In2Al3As2Sb3 (Imm2)

This crystal was built from In2Ga3As2Sb3 (Imm2; itself made from GaSb by substitution) by replacing Ga by Al.

We optimised the atoms and lattice with plane-wave r2SCAN in our DFT code, keeping the symmetry. For comparison we relaxed it with the hybrid HSE06 (our DFT code) and PBEsol (our DFT code).

Computing times, on virtual CPUs of a shared AMD EPYC server
Method | k-points | One run
r2SCAN (our DFT code) | 7×7×7 | 3.6 min on 1 CPU
PBEsol (our DFT code) | 7×7×7 | 1.9 min on 1 CPU
r2SCAN+rVV10 (VASP) | 7×7×7 | not given
M06 (VASP) | 4×4×4 | not given
HSE06 (our DFT code) | 7×7×7 | 61 s on 16 CPUs
One run is the wall time to compute the 10-atom cell from scratch, at fixed geometry with those k-points, plus any analysis of its bands, orbitals and charges, which differs between methods.

Spin-orbit coupling is left out of the properties listed below, though the crystal holds Sb.

data_In2Al3As2Sb3
_symmetry_space_group_name_H-M 'Imm2'
_symmetry_Int_Tables_number 44
_cell_length_a 4.338
_cell_length_b 4.338
_cell_length_c 30.675
_cell_angle_alpha 90
_cell_angle_beta 90
_cell_angle_gamma 90
loop_
_atom_site_label
_atom_site_fract_x
_atom_site_fract_y
_atom_site_fract_z
Al1 0 0 0.9913
Al2 0 0 0.8064
Al3 0 0 0.2054
As1 0 0.5 0.449
As2 0.5 0 0.3486
In1 0 0 0.3988
In2 0 0 0.5981
Sb1 0 0.5 0.256
Sb2 0.5 0 0.1553
Sb3 0 0.5 0.0411

At 0 K, r2SCAN finds no imaginary vibration at the zone centre.

Property | r2SCAN | HSE06 | PBEsol
Band gap (eV) | 0.97 | 1.22 | 0.51
Formation energy (eV/atom) | −0.331 | −0.327 | −0.163
Volume per atom (Å³) | 28.86 | 28.80 | 28.57
Bulk modulus (GPa) | n/a | n/a | 55

In r2SCAN the gap is direct; the valence edge is mainly Sb p. M06 typically makes a semiconductor's gap 0.5 eV too wide. The hybrid M06 in the program VASP disagrees on the band gap, giving 1.54 eV.